Crystal record: Mg4CuAu3Sn4 (P-43m)

Mg4CuAu3Sn4 was modelled from MgCuSn (F-43m) by replacing 75% of the Cu by Au in an ordered pattern.

VASP relaxed the cell in PBE, with PBE PAW potentials (Mg, Cu, Sn_d, Au), a 500 eV cutoff, Gaussian smearing of 0.1 eV. A copy was also relaxed with the machine-learned potential PET-MAD-S 1.6.

Computing times, on virtual CPUs of a shared server
Method | k-points | One run
PBE (VASP) | 5×5×5 | 4.7 min on 1 CPU
PET-MAD-S 1.6 | n/a | under 1 s on 1 CPU
One run is the wall time to compute the 12-atom cell from scratch, at fixed geometry with those k-points, plus any analysis of its bands, orbitals and charges, which differs between methods.

The density of states is a broadened average over interpolated bands, and can be 20% or more from the value at the Fermi level itself.

Formation energy (eV/atom): PBE gives −0.385, PET-MAD-S 1.6 gives −0.391
Volume per atom (Å³): PBE gives 22.32, PET-MAD-S 1.6 gives 21.63
Bulk modulus (GPa): PET-MAD-S 1.6 gives 70
Density of states within 0.4 eV of E_F (states/eV per atom): PBE gives 0.34

It has no band gap in PBE.

At 0 K, PET-MAD-S 1.6 finds no imaginary vibration at the zone centre. Its PBE energy of mixing from MgCuSn and MgAuSn in the F-43m structure is −4 meV/atom.

data_Mg4CuAu3Sn4
_symmetry_space_group_name_H-M 'P-43m'
_symmetry_Int_Tables_number 215
_cell_length_a 6.446
_cell_length_b 6.446
_cell_length_c 6.446
_cell_angle_alpha 90
_cell_angle_beta 90
_cell_angle_gamma 90
loop_
_atom_site_label
_atom_site_fract_x
_atom_site_fract_y
_atom_site_fract_z
Mg1 0.2486 0.2486 0.7514
Au1 0 0 0.5
Cu1 0.5 0.5 0.5
Sn1 0.2617 0.2617 0.2617